Si3C2Ge (Cm)

The starting structure is that of Si (Fd-3m), with 1/6 of the Si replaced by Ge and 1/3 of the Si replaced by C in one ordered arrangement.

The geometry is from PBEsol (VASP, 520 eV cutoff) under symmetry constraints.

Computing times, on virtual CPUs of a shared server
Method | k-points | One run
PBEsol (VASP) | 10×6×10 | not given
r2SCAN (GPAW) | 10×6×10 | 11 min on 8 CPUs
One run is the wall time to compute the 12-atom cell from scratch, at fixed geometry with those k-points, plus any analysis of its bands, orbitals and charges, which differs between methods.

A machine-learned potential finds that this structure, once disturbed, distorts and gains at least 84 meV per atom. The density of states is a broadened average over interpolated bands, and can be 20% or more from the value at the Fermi level itself. The formation energy's elemental references include diamond-cubic C. The k-mesh alone can make changes of about 3% in the density of states, so its trend here is hardly resolved.

{"space_group": "Cm (No. 8)", "abc_angstrom": [17.531, 3.315, 6.042], "angles": [90, 109.01, 90], "sites": [["C", "2a", 0.2821, 0, 0.9318], ["C", "2a", 0.7524, 0, 0.7797], ["C", "2a", 0.1233, 0, 0.0896], ["C", "2a", 0.4635, 0, 0.8258], ["Si", "2a", 0.6395, 0, 0.6386], ["Si", "2a", 0.099, 0, 0.3703], ["Si", "2a", 0.964, 0, 0.3093], ["Si", "2a", 0.5779, 0, 0.9289], ["Si", "2a", 0.7822, 0, 0.4931], ["Si", "2a", 0.2391, 0, 0.1955], ["Ge", "2a", 0.4019, 0, 0.051], ["Ge", "2a", 0.9249, 0, 0.6364]]}

In PBEsol it is unstable against its elements.

Property | PBEsol
Formation energy (eV/atom) | 0.476
Volume per atom (Å³) | 13.83
Density of states within 0.4 eV of E_F (states/eV per atom) | 0.18

It has no band gap in PBEsol. The tight-binding model GFN1-xTB disagrees on the volume per atom, giving 15.10 Å³. The machine-learned potential SevenNet-l3i5 has no result, as it relaxes the crystal to another structure.